Relaxed structures: CrB4

Films of CrB4 with (001) faces were cut to different thicknesses. Each has the bulk's composition, and bare surfaces. The in-plane lattice was held at the bulk's, and all atoms relaxed.

CrB4 (Pnnm), relaxed in r2SCAN+rVV10:
{"group": "Pnnm", "cell": {"a": 4.7, "b": 5.444, "c": 2.841}, "sites": [["B", "4g", 0.1627, 0.3688, 0], ["B", "4g", 0.226, 0.6806, 0], ["Cr", "2a", 0, 0, 0]]}

The (001) surface of CrB4 (Pnnm), 4.2 Å film, spin-polarized, relaxed in r2SCAN:
15
Lattice="4.7055 0 0 0 5.4454 0 0 0 15.8256" pbc="T T F"
Cr 0 0 6.578
B 3.696 1.755 6.606
B 0.658 2.082 6.649
B 4.048 3.363 6.649
B 1.01 3.691 6.606
B 3.059 0.687 7.913
B 1.296 0.992 7.913
Cr 2.353 2.723 7.913
B 3.409 4.454 7.913
B 1.646 4.758 7.913
Cr 0 0 9.247
B 3.696 1.755 9.219
B 0.658 2.082 9.177
B 4.048 3.363 9.177
B 1.01 3.691 9.219

The (001) surface of CrB4 (Pnnm), 4.2 Å film, spin-polarized, relaxed in PBEsol:
15
Lattice="4.6828 0 0 0 5.4485 0 0 0 15.8256" pbc="T T F"
Cr 0 0 6.61
B 3.678 1.743 6.601
B 1.005 3.705 6.601
B 0.655 2.086 6.672
B 4.027 3.362 6.672
B 3.064 0.679 7.913
B 1.279 0.981 7.913
Cr 2.341 2.724 7.913
B 3.404 4.468 7.913
B 1.619 4.769 7.913
Cr 0 0 9.215
B 3.678 1.743 9.224
B 0.655 2.086 9.153
B 4.027 3.362 9.153
B 1.005 3.705 9.224

The (001) surface of CrB4 (Pnnm), 4.2 Å film, spin-polarized, relaxed in r2SCAN+rVV10:
15
Lattice="4.6995 0 0 0 5.444 0 0 0 15.8256" pbc="T T F"
Cr 0 0 6.578
B 3.689 1.753 6.604
B 0.658 2.081 6.647
B 4.042 3.363 6.647
B 1.011 3.691 6.604
B 3.055 0.687 7.913
B 1.293 0.992 7.913
Cr 2.35 2.722 7.913
B 3.406 4.452 7.913
B 1.644 4.757 7.913
Cr 0 0 9.247
B 3.689 1.753 9.222
B 0.658 2.081 9.178
B 4.042 3.363 9.178
B 1.011 3.691 9.222

The (001) surface of CrB4 (Pnnm), 5.7 Å film, relaxed in r2SCAN:
20
Lattice="4.7055 0 0 0 5.4454 0 0 0 17.2384" pbc="T T F"
B 3.716 1.727 6.583
B 0.989 3.719 6.583
Cr 0 0 6.694
B 0.635 2.104 6.697
B 4.07 3.342 6.697
B 3.067 0.684 7.842
Cr 2.353 2.723 7.81
B 1.638 4.762 7.842
B 1.271 0.985 7.895
B 3.434 4.46 7.895
B 3.624 1.738 9.343
B 1.081 3.708 9.343
Cr 0 0 9.428
B 0.714 2.039 9.396
B 3.991 3.406 9.396
B 2.988 0.619 10.542
Cr 2.353 2.723 10.544
B 1.718 4.826 10.542
B 1.364 0.996 10.655
B 3.342 4.449 10.655

The (001) surface of CrB4 (Pnnm), 5.7 Å film, relaxed in PBEsol:
20
Lattice="4.6828 0 0 0 5.4485 0 0 0 17.2384" pbc="T T F"
B 3.692 1.726 6.592
B 0.991 3.723 6.592
Cr 0 0 6.704
B 0.635 2.099 6.702
B 4.048 3.35 6.702
Cr 2.341 2.724 7.826
B 3.055 0.684 7.857
B 1.263 0.986 7.909
B 3.42 4.462 7.909
B 1.628 4.764 7.857
B 3.605 1.738 9.329
B 1.078 3.711 9.329
Cr 0 0 9.413
B 0.714 2.04 9.381
B 3.969 3.409 9.381
B 2.976 0.626 10.536
Cr 2.341 2.724 10.535
B 1.706 4.823 10.536
B 1.35 0.998 10.646
B 3.332 4.45 10.646

The (001) surface of CrB4 (Pnnm), 5.7 Å film, relaxed in r2SCAN+rVV10:
20
Lattice="4.6995 0 0 0 5.444 0 0 0 17.2384" pbc="T T F"
B 3.709 1.725 6.58
B 0.99 3.719 6.58
Cr 0 0 6.693
B 0.635 2.102 6.695
B 4.064 3.342 6.695
B 3.064 0.684 7.845
Cr 2.35 2.722 7.814
B 1.636 4.76 7.845
B 1.269 0.985 7.897
B 3.431 4.459 7.897
B 3.618 1.737 9.341
B 1.081 3.707 9.341
Cr 0 0 9.425
B 0.714 2.038 9.394
B 3.985 3.406 9.394
B 2.985 0.62 10.544
Cr 2.35 2.722 10.545
B 1.714 4.824 10.544
B 1.36 0.997 10.658
B 3.34 4.447 10.658

The (001) surface of CrB4 (Pnnm), 7.1 Å film, spin-polarized, relaxed in r2SCAN:
25
Lattice="4.7055 0 0 0 5.4454 0 0 0 18.6512" pbc="T T F"
Cr 0 0 6.63
B 3.708 1.74 6.587
B 0.997 3.705 6.587
B 0.638 2.094 6.657
B 4.068 3.351 6.657
B 3.081 0.697 7.858
B 1.294 0.984 7.894
Cr 2.353 2.723 7.907
B 3.412 4.462 7.894
B 1.625 4.749 7.858
Cr 0 0 9.326
B 3.632 1.728 9.326
B 0.763 2.003 9.326
B 3.943 3.442 9.326
B 1.074 3.718 9.326
Cr 2.353 2.723 10.744
B 3.081 0.697 10.793
B 1.294 0.984 10.757
B 3.412 4.462 10.757
B 1.625 4.749 10.793
Cr 0 0 12.022
B 0.638 2.094 11.994
B 4.068 3.351 11.994
B 3.708 1.74 12.064
B 0.997 3.705 12.064

The (001) surface of CrB4 (Pnnm), 7.1 Å film, spin-polarized, relaxed in PBEsol:
25
Lattice="4.6828 0 0 0 5.4485 0 0 0 18.6512" pbc="T T F"
B 3.685 1.734 6.601
B 0.998 3.714 6.601
Cr 0 0 6.652
B 0.637 2.093 6.676
B 4.046 3.355 6.676
B 3.068 0.692 7.875
B 1.282 0.98 7.901
Cr 2.341 2.724 7.903
B 3.401 4.468 7.901
B 1.615 4.757 7.875
Cr 0 0 9.326
B 3.607 1.727 9.326
B 0.761 2.006 9.326
B 3.921 3.443 9.326
B 1.075 3.721 9.326
Cr 2.341 2.724 10.748
B 3.068 0.692 10.776
B 1.282 0.98 10.75
B 3.401 4.468 10.75
B 1.615 4.757 10.776
Cr 0 0 11.999
B 0.637 2.093 11.975
B 4.046 3.355 11.975
B 3.685 1.734 12.051
B 0.998 3.714 12.051

The (001) surface of CrB4 (Pnnm), 7.1 Å film, spin-polarized, relaxed in r2SCAN+rVV10:
25
Lattice="4.6995 0 0 0 5.444 0 0 0 18.6512" pbc="T T F"
Cr 0 0 6.628
B 3.701 1.739 6.586
B 0.999 3.705 6.586
B 0.638 2.092 6.656
B 4.062 3.352 6.656
B 3.077 0.696 7.861
B 1.291 0.984 7.896
Cr 2.35 2.722 7.908
B 3.409 4.46 7.896
B 1.623 4.748 7.861
Cr 0 0 9.326
B 3.626 1.726 9.326
B 0.761 2.004 9.326
B 3.939 3.44 9.326
B 1.074 3.718 9.326
Cr 2.35 2.722 10.743
B 3.077 0.696 10.791
B 1.291 0.984 10.756
B 3.409 4.46 10.756
B 1.623 4.748 10.791
Cr 0 0 12.023
B 0.638 2.092 11.995
B 4.062 3.352 11.995
B 3.701 1.739 12.065
B 0.999 3.705 12.065

The (001) surface of CrB4 (Pnnm), 8.5 Å film, spin-polarized, relaxed in r2SCAN:
30
Lattice="4.7055 0 0 0 5.4454 0 0 0 20.064" pbc="T T F"
Cr 0 0 6.634
B 3.71 1.739 6.587
B 0.995 3.707 6.587
B 0.638 2.094 6.663
B 4.068 3.351 6.663
B 3.079 0.693 7.848
B 1.626 4.753 7.848
B 1.292 0.982 7.886
Cr 2.353 2.723 7.886
B 3.414 4.464 7.886
B 3.637 1.734 9.324
B 0.761 2.007 9.331
B 3.944 3.439 9.331
B 1.069 3.712 9.324
Cr 0 0 9.354
B 3.114 0.716 10.733
B 1.284 0.989 10.74
Cr 2.353 2.723 10.71
B 3.421 4.456 10.74
B 1.591 4.73 10.733
Cr 0 0 12.178
B 3.644 1.741 12.178
B 0.726 2.03 12.216
B 3.979 3.415 12.216
B 1.061 3.704 12.178
B 2.99 0.629 13.401
Cr 2.353 2.723 13.43
B 1.715 4.817 13.401
B 1.357 0.984 13.477
B 3.348 4.461 13.477

The (001) surface of CrB4 (Pnnm), 8.5 Å film, spin-polarized, relaxed in PBEsol:
30
Lattice="4.6828 0 0 0 5.4485 0 0 0 20.064" pbc="T T F"
B 3.687 1.734 6.601
B 0.996 3.715 6.601
Cr 0 0 6.662
B 0.636 2.094 6.682
B 4.047 3.355 6.682
B 3.067 0.691 7.871
B 1.279 0.98 7.903
Cr 2.341 2.724 7.894
B 3.404 4.468 7.903
B 1.616 4.757 7.871
B 3.617 1.734 9.324
B 0.758 2.009 9.333
B 3.925 3.439 9.333
B 1.066 3.714 9.324
Cr 0 0 9.362
B 3.099 0.715 10.731
B 1.276 0.99 10.74
Cr 2.341 2.724 10.702
B 3.407 4.458 10.74
B 1.584 4.733 10.731
Cr 0 0 12.17
B 3.62 1.744 12.161
B 0.725 2.033 12.193
B 3.957 3.415 12.193
B 1.063 3.704 12.161
B 2.977 0.63 13.382
Cr 2.341 2.724 13.402
B 1.706 4.818 13.382
B 1.346 0.991 13.463
B 3.337 4.458 13.463

The (001) surface of CrB4 (Pnnm), 8.5 Å film, spin-polarized, relaxed in r2SCAN+rVV10:
30
Lattice="4.6995 0 0 0 5.444 0 0 0 20.064" pbc="T T F"
Cr 0 0 6.635
B 3.703 1.738 6.587
B 0.997 3.706 6.587
B 0.638 2.093 6.663
B 4.062 3.351 6.663
B 3.075 0.692 7.851
B 1.288 0.982 7.89
Cr 2.35 2.722 7.889
B 3.411 4.462 7.89
B 1.624 4.752 7.851
B 3.631 1.732 9.324
B 0.76 2.008 9.332
B 3.94 3.436 9.332
B 1.068 3.712 9.324
Cr 0 0 9.355
B 3.109 0.714 10.732
B 1.281 0.99 10.74
Cr 2.35 2.722 10.709
B 3.418 4.455 10.74
B 1.59 4.73 10.732
Cr 0 0 12.175
B 3.638 1.74 12.174
B 0.726 2.03 12.213
B 3.974 3.414 12.213
B 1.061 3.704 12.174
B 2.987 0.629 13.401
Cr 2.35 2.722 13.429
B 1.712 4.815 13.401
B 1.353 0.984 13.477
B 3.347 4.46 13.477
